Crystal record: Al5N2P2As (R3m)

The starting structure is that of AlP (F-43m), with 2/5 of the P replaced by N and 1/5 of the P replaced by As in one ordered arrangement.

PBEsol: plane-wave DFT (VASP), gave the structure
SevenNet-0: machine-learned potential, relaxed for itself

Computing times, on virtual CPUs of a shared server
Method | k-points | One run
PBEsol (VASP) | 11×11×11 | 3.3 min on 2 CPUs
r2SCAN (VASP) | 11×11×11 | 4 min on 6 CPUs
SevenNet-0 | n/a | under 1 s on 1 CPU
One run is the wall time to compute the 10-atom cell from scratch, at fixed geometry with those k-points, plus any analysis of its bands, orbitals and charges, which differs between methods.

The density of states is a broadened average over interpolated bands, and can be 20% or more from the value at the Fermi level itself. The formation energy's elemental references include orthorhombic P.

Property | PBEsol | SevenNet-0
Formation energy (eV/atom) | −0.568 | −0.605
Volume per atom (Å³) | 16.50 | 16.63
Bulk modulus (GPa) | n/a | 94
Density of states at E_F (states/eV per atom) | 0.07 | n/a

It has no band gap in PBEsol.

At 0 K, SevenNet-0 finds no imaginary vibration in a supercell of 40 atoms.

The crystal is trigonal (R3m). Its primitive cell in JSON:
{"lattice_angstrom": [[-3.5694, 0.0, 0.0], [1.7847, -3.0912, 0.0], [1.7847, 1.0304, 14.9572]], "species": ["N", "N", "Al", "Al", "Al", "Al", "Al", "P", "P", "As"], "fractional": [[0.3142, 0.1571, 0.4713], [0.0875, 0.5438, 0.6313], [0.9864, 0.9932, 0.9796], [0.8112, 0.4056, 0.2167], [0.6252, 0.8126, 0.4378], [0.3982, 0.1991, 0.5972], [0.1718, 0.5859, 0.7577], [0.5203, 0.7602, 0.2805], [0.8825, 0.9413, 0.8238], [0.7027, 0.3514, 0.0541]]}